Relaxed structures: Bi2Sb2S3Se3

A uniaxial stress strained Bi2Sb2S3Se3 along [1-100]. Positive strain is tensile. The atoms and the rest of the lattice relaxed, so that the only stress is the imposed one.

Bi2Sb2S3Se3 (R3m), relaxed in revPBE+D3 (SIESTA):
{"group": "R3m", "cell": {"a": 4.1, "c": 54.733}, "sites": [["Bi", "3a", 0, 0, 0.297], ["Bi", "3a", 0, 0, 0.7996], ["S", "3a", 0, 0, 0.3928], ["S", "3a", 0, 0, 0.604], ["S", "3a", 0, 0, 0.8952], ["Sb", "3a", 0, 0, 0.2039], ["Sb", "3a", 0, 0, 0.7013], ["Se", "3a", 0, 0, 0.0002], ["Se", "3a", 0, 0, 0.1031], ["Se", "3a", 0, 0, 0.5028]]}

Bi2Sb2S3Se3 (R3m), +0.5% uniaxial strain along [1-100], relaxed in PBE+D3(BJ) (VASP):
{"group": "Cm", "cell": {"a": 6.989, "b": 4.009, "c": 18.636, "beta": 97.01}, "sites": [["Bi", "2a", 0.2978, 0, 0.8939], ["Bi", "2a", 0.3001, 0.5, 0.4003], ["S", "2a", 0.105, 0.5, 0.8158], ["S", "2a", 0.392, 0, 0.1763], ["S", "2a", 0.3938, 0.5, 0.6816], ["Sb", "2a", 0.2013, 0.5, 0.1025], ["Sb", "2a", 0.2034, 0, 0.6085], ["Se", "2a", 0.0005, 0, 0.0019], ["Se", "2a", 0.0025, 0.5, 0.5078], ["Se", "2a", 0.1037, 0, 0.3115]]}

Bi2Sb2S3Se3 (R3m), +0.5% uniaxial strain along [1-100], relaxed in revPBE+D3 (SIESTA):
{"group": "Cm", "cell": {"a": 7.136, "b": 4.094, "c": 18.352, "beta": 97.27}, "sites": [["Bi", "2a", 0.2969, 0, 0.8908], ["Bi", "2a", 0.2998, 0.5, 0.3988], ["S", "2a", 0.1038, 0.5, 0.8121], ["S", "2a", 0.3927, 0, 0.1784], ["S", "2a", 0.3951, 0.5, 0.6857], ["Sb", "2a", 0.2018, 0.5, 0.104], ["Sb", "2a", 0.2044, 0, 0.6117], ["Se", "2a", 0.0026, 0.5, 0.5084], ["Se", "2a", 0.103, 0, 0.3093], ["Se", "2a", 0.5, 0.5, 0.0007]]}

Bi2Sb2S3Se3 (R3m), +1% uniaxial strain along [1-100], relaxed in PBE+D3(BJ) (VASP):
{"group": "Cm", "cell": {"a": 7.024, "b": 4.003, "c": 18.596, "beta": 96.88}, "sites": [["Bi", "2a", 0.2975, 0, 0.8939], ["Bi", "2a", 0.3001, 0.5, 0.4002], ["S", "2a", 0.1047, 0.5, 0.8158], ["S", "2a", 0.3918, 0, 0.1763], ["S", "2a", 0.3938, 0.5, 0.6816], ["Sb", "2a", 0.2017, 0.5, 0.1025], ["Sb", "2a", 0.2042, 0, 0.6085], ["Se", "2a", 0.0003, 0, 0.0019], ["Se", "2a", 0.0024, 0.5, 0.5078], ["Se", "2a", 0.1035, 0, 0.3115]]}

Bi2Sb2S3Se3 (R3m), +1% uniaxial strain along [1-100], relaxed in revPBE+D3 (SIESTA):
{"group": "Cm", "cell": {"a": 7.172, "b": 4.088, "c": 18.305, "beta": 97.13}, "sites": [["Bi", "2a", 0.2967, 0, 0.8906], ["Bi", "2a", 0.3002, 0.5, 0.3988], ["S", "2a", 0.1035, 0.5, 0.812], ["S", "2a", 0.3921, 0, 0.1785], ["S", "2a", 0.3951, 0.5, 0.6858], ["Sb", "2a", 0.2018, 0.5, 0.1041], ["Sb", "2a", 0.2053, 0, 0.6119], ["Se", "2a", 0.0026, 0.5, 0.5084], ["Se", "2a", 0.1032, 0, 0.3093], ["Se", "2a", 0.4996, 0.5, 0.0007]]}

Bi2Sb2S3Se3 (R3m), +1.5% uniaxial strain along [1-100], relaxed in PBE+D3(BJ) (VASP):
{"group": "Cm", "cell": {"a": 7.059, "b": 3.998, "c": 18.556, "beta": 96.76}, "sites": [["Bi", "2a", 0.2974, 0, 0.8938], ["Bi", "2a", 0.3001, 0.5, 0.4002], ["S", "2a", 0.1045, 0.5, 0.8158], ["S", "2a", 0.3916, 0, 0.1763], ["S", "2a", 0.3936, 0.5, 0.6816], ["Sb", "2a", 0.2022, 0.5, 0.1026], ["Sb", "2a", 0.2049, 0, 0.6086], ["Se", "2a", 0, 0, 0.0018], ["Se", "2a", 0.0023, 0.5, 0.5078], ["Se", "2a", 0.1033, 0, 0.3115]]}

Bi2Sb2S3Se3 (R3m), +1.5% uniaxial strain along [1-100], relaxed in revPBE+D3 (SIESTA):
{"group": "Cm", "cell": {"a": 7.207, "b": 4.083, "c": 18.259, "beta": 97.01}, "sites": [["Bi", "2a", 0.2968, 0, 0.8905], ["Bi", "2a", 0.3004, 0.5, 0.3987], ["S", "2a", 0.1034, 0.5, 0.8119], ["S", "2a", 0.3919, 0, 0.1784], ["S", "2a", 0.3947, 0.5, 0.6859], ["Sb", "2a", 0.2025, 0.5, 0.1042], ["Sb", "2a", 0.2056, 0, 0.612], ["Se", "2a", 0.0023, 0.5, 0.5084], ["Se", "2a", 0.1031, 0, 0.3093], ["Se", "2a", 0.4993, 0.5, 0.0006]]}

Bi2Sb2S3Se3 (R3m), +1.5% uniaxial strain along [1-100], other dimensions held, relaxed in PBE+D3(BJ) (VASP):
{"group": "Cm", "cell": {"a": 7.059, "b": 4.015, "c": 18.681, "beta": 97.24}, "sites": [["Bi", "2a", 0.2964, 0, 0.8943], ["Bi", "2a", 0.2991, 0.5, 0.4006], ["S", "2a", 0.1024, 0.5, 0.8169], ["S", "2a", 0.3935, 0, 0.1753], ["S", "2a", 0.3957, 0.5, 0.6805], ["Sb", "2a", 0.2033, 0.5, 0.1021], ["Sb", "2a", 0.206, 0, 0.6081], ["Se", "2a", 0.0024, 0.5, 0.5077], ["Se", "2a", 0.1013, 0, 0.3125], ["Se", "2a", 0.4999, 0.5, 0.0018]]}

Bi2Sb2S3Se3 (R3m), +1.5% uniaxial strain along [1-100], other dimensions held, relaxed in revPBE+D3 (SIESTA):
{"group": "Cm", "cell": {"a": 7.207, "b": 4.1, "c": 18.402, "beta": 97.5}, "sites": [["Bi", "2a", 0.2008, 0, 0.6007], ["Bi", "2a", 0.2036, 0.5, 0.1091], ["S", "2a", 0.1037, 0, 0.315], ["S", "2a", 0.1062, 0.5, 0.8226], ["S", "2a", 0.398, 0, 0.1871], ["Sb", "2a", 0.2937, 0.5, 0.3884], ["Sb", "2a", 0.2965, 0, 0.8964], ["Se", "2a", 0.0005, 0, 0.9995], ["Se", "2a", 0.3991, 0.5, 0.6896], ["Se", "2a", 0.4979, 0, 0.4916]]}
